Relaxed structures: IrSi2

A uniaxial stress strained IrSi2 along [001]. Positive strain is tensile. The atoms and the rest of the lattice relaxed, so that the only stress is the imposed one.

IrSi2 (Fm-3m), relaxed in optB88-vdW (SIESTA):
{"group": "Fm-3m", "cell": {"a": 5.767}, "sites": [["Ir", "4a", 0, 0, 0], ["Si", "8c", 0.25, 0.25, 0.25]]}

IrSi2 (Fm-3m), -2.4% uniaxial strain along [001], relaxed in r2SCAN (VASP):
{"group": "I4/mmm", "cell": {"a": 4.062, "c": 5.543}, "sites": [["Ir", "2a", 0, 0, 0], ["Si", "4d", 0, 0.5, 0.25]]}

IrSi2 (Fm-3m), -2.4% uniaxial strain along [001], relaxed in PBEsol (VASP):
{"group": "I4/mmm", "cell": {"a": 4.059, "c": 5.541}, "sites": [["Ir", "2a", 0, 0, 0], ["Si", "4d", 0, 0.5, 0.25]]}

IrSi2 (Fm-3m), -2.4% uniaxial strain along [001], relaxed in optB88-vdW (SIESTA):
{"group": "I4/mmm", "cell": {"a": 4.124, "c": 5.629}, "sites": [["Ir", "2a", 0, 0, 0], ["Si", "4d", 0, 0.5, 0.25]]}

IrSi2 (Fm-3m), -1.2% uniaxial strain along [001], relaxed in r2SCAN (VASP):
{"group": "I4/mmm", "cell": {"a": 4.039, "c": 5.611}, "sites": [["Ir", "2a", 0, 0, 0], ["Si", "4d", 0, 0.5, 0.25]]}

IrSi2 (Fm-3m), -1.2% uniaxial strain along [001], relaxed in PBEsol (VASP):
{"group": "I4/mmm", "cell": {"a": 4.037, "c": 5.609}, "sites": [["Ir", "2a", 0, 0, 0], ["Si", "4d", 0, 0.5, 0.25]]}

IrSi2 (Fm-3m), -1.2% uniaxial strain along [001], relaxed in optB88-vdW (SIESTA):
{"group": "I4/mmm", "cell": {"a": 4.101, "c": 5.698}, "sites": [["Ir", "2a", 0, 0, 0], ["Si", "4d", 0, 0.5, 0.25]]}

IrSi2 (Fm-3m), +1.2% uniaxial strain along [001], relaxed in r2SCAN (VASP):
{"group": "I4/mmm", "cell": {"a": 3.993, "c": 5.748}, "sites": [["Ir", "2a", 0, 0, 0], ["Si", "4d", 0, 0.5, 0.25]]}

IrSi2 (Fm-3m), +1.2% uniaxial strain along [001], relaxed in PBEsol (VASP):
{"group": "I4/mmm", "cell": {"a": 3.991, "c": 5.745}, "sites": [["Ir", "2a", 0, 0, 0], ["Si", "4d", 0, 0.5, 0.25]]}

IrSi2 (Fm-3m), +1.2% uniaxial strain along [001], relaxed in optB88-vdW (SIESTA):
{"group": "I4/mmm", "cell": {"a": 4.055, "c": 5.836}, "sites": [["Ir", "2a", 0, 0, 0], ["Si", "4d", 0, 0.5, 0.25]]}

IrSi2 (Fm-3m), +2.4% uniaxial strain along [001], relaxed in r2SCAN (VASP):
{"group": "I4/mmm", "cell": {"a": 3.97, "c": 5.816}, "sites": [["Ir", "2a", 0, 0, 0], ["Si", "4d", 0, 0.5, 0.25]]}

IrSi2 (Fm-3m), +2.4% uniaxial strain along [001], relaxed in PBEsol (VASP):
{"group": "I4/mmm", "cell": {"a": 3.969, "c": 5.813}, "sites": [["Ir", "2a", 0, 0, 0], ["Si", "4d", 0, 0.5, 0.25]]}

IrSi2 (Fm-3m), +2.4% uniaxial strain along [001], relaxed in optB88-vdW (SIESTA):
{"group": "I4/mmm", "cell": {"a": 4.033, "c": 5.905}, "sites": [["Ir", "2a", 0, 0, 0], ["Si", "4d", 0, 0.5, 0.25]]}

IrSi2 (Fm-3m), +2.4% uniaxial strain along [001], other dimensions held, relaxed in r2SCAN (VASP):
{"group": "I4/mmm", "cell": {"a": 4.016, "c": 5.816}, "sites": [["Ir", "2a", 0, 0, 0], ["Si", "4d", 0, 0.5, 0.25]]}

IrSi2 (Fm-3m), +2.4% uniaxial strain along [001], other dimensions held, relaxed in PBEsol (VASP):
{"group": "I4/mmm", "cell": {"a": 4.014, "c": 5.813}, "sites": [["Ir", "2a", 0, 0, 0], ["Si", "4d", 0, 0.5, 0.25]]}

IrSi2 (Fm-3m), +2.4% uniaxial strain along [001], other dimensions held, relaxed in optB88-vdW (SIESTA):
{"group": "I4/mmm", "cell": {"a": 4.078, "c": 5.905}, "sites": [["Ir", "2a", 0, 0, 0], ["Si", "4d", 0, 0.5, 0.25]]}
